Relaxed structures: Mg3PdZn

The outermost plane of Mg on both faces of a (110) film of Mg3PdZn was replaced by Al, Cd or In. The film has 20 atoms in its cell. They relaxed, at the in-plane lattice that an earlier step gave it.

A (110) film of Mg3PdZn, about 9 Å thick (on the ordered crystal's own axes), relaxed in PBEsol:
20
Lattice="5.6852 0 0 -0.9258 7.0383 0 0 0 20.8389" pbc="T T F"
Mg -0.065 4.954 6.776
Zn 2.675 5.732 6.905
Mg 1.979 0.919 7.269
Mg 4.864 0.996 7.462
Mg 3.308 3.401 8.189
Pd 0.619 3.019 8.413
Pd 4.328 5.775 8.974
Mg 1.393 5.54 9.346
Zn 3.595 1.163 10.003
Mg 0.71 0.899 10.166
Mg 4.975 3.572 10.673
Zn 2.09 3.308 10.836
Mg 3.366 5.97 11.492
Pd 0.432 5.735 11.865
Pd 5.066 1.453 12.426
Mg 2.377 1.07 12.65
Mg 0.821 3.476 13.377
Mg 3.706 3.552 13.57
Zn 2.084 5.778 13.934
Mg -0.861 6.556 14.063

A (110) film of Mg3PdZn, about 9 Å thick (on the ordered crystal's own axes), with Al for the outermost Mg, relaxed in PBEsol:
20
Lattice="5.6852 0 0 -0.9258 7.0383 0 0 0 20.2874" pbc="T T F"
Zn 2.536 5.703 6.536
Al 0.059 4.871 6.634
Mg 1.844 0.786 7.094
Mg 4.73 1.045 7.075
Mg 3.266 3.432 7.895
Pd 0.581 2.973 8.086
Pd 4.343 5.867 8.424
Mg 1.355 5.53 9.164
Zn 3.571 1.19 9.721
Mg 0.677 0.864 9.926
Mg 5.009 3.608 10.361
Zn 2.114 3.282 10.566
Mg 3.404 5.98 11.124
Pd 0.417 5.643 11.863
Pd 5.104 1.498 12.201
Mg 2.419 1.04 12.392
Mg 0.955 3.427 13.213
Mg 3.841 3.686 13.193
Al 4.7 6.639 13.654
Zn 2.223 5.807 13.751

A (110) film of Mg3PdZn, about 9 Å thick (on the ordered crystal's own axes), with Cd for the outermost Mg, relaxed in PBEsol:
20
Lattice="5.6852 0 0 -0.9258 7.0383 0 0 0 20.2874" pbc="T T F"
Cd -0.114 5.175 6.476
Zn 2.654 5.676 6.521
Mg 2.009 0.993 6.762
Mg 4.893 0.887 7.246
Mg 3.432 3.377 7.845
Pd 0.675 3.014 8.067
Pd 4.202 5.746 8.84
Mg 1.395 5.561 8.972
Zn 3.564 1.134 9.829
Mg 0.688 0.925 9.878
Mg 4.997 3.547 10.409
Zn 2.121 3.338 10.458
Mg 3.364 5.948 11.316
Pd 0.557 5.763 11.448
Pd 5.01 1.458 12.221
Mg 2.254 1.095 12.442
Mg 0.792 3.585 13.041
Mg 3.676 3.478 13.525
Zn 2.106 5.834 13.767
Cd -0.812 6.335 13.812

A (110) film of Mg3PdZn, about 9 Å thick (on the ordered crystal's own axes), with In for the outermost Mg, relaxed in PBEsol:
20
Lattice="5.6852 0 0 -0.9258 7.0383 0 0 0 20.2874" pbc="T T F"
In -0.171 5.061 6.319
Zn 2.621 5.639 6.485
Mg 1.942 0.957 6.781
Mg 4.821 0.847 7.293
Mg 3.364 3.344 7.856
Pd 0.593 3.038 8.024
Pd 4.279 5.683 8.827
Mg 1.411 5.573 8.967
Mg 0.687 0.925 9.871
Zn 3.573 1.142 9.856
Zn 2.112 3.329 10.432
Mg 4.998 3.547 10.416
Mg 3.348 5.937 11.321
Pd 0.481 5.827 11.46
Pd 5.092 1.433 12.263
Mg 2.322 1.128 12.432
Mg 0.864 3.625 12.995
Mg 3.744 3.515 13.506
Zn 2.138 5.87 13.803
In -0.755 6.449 13.968
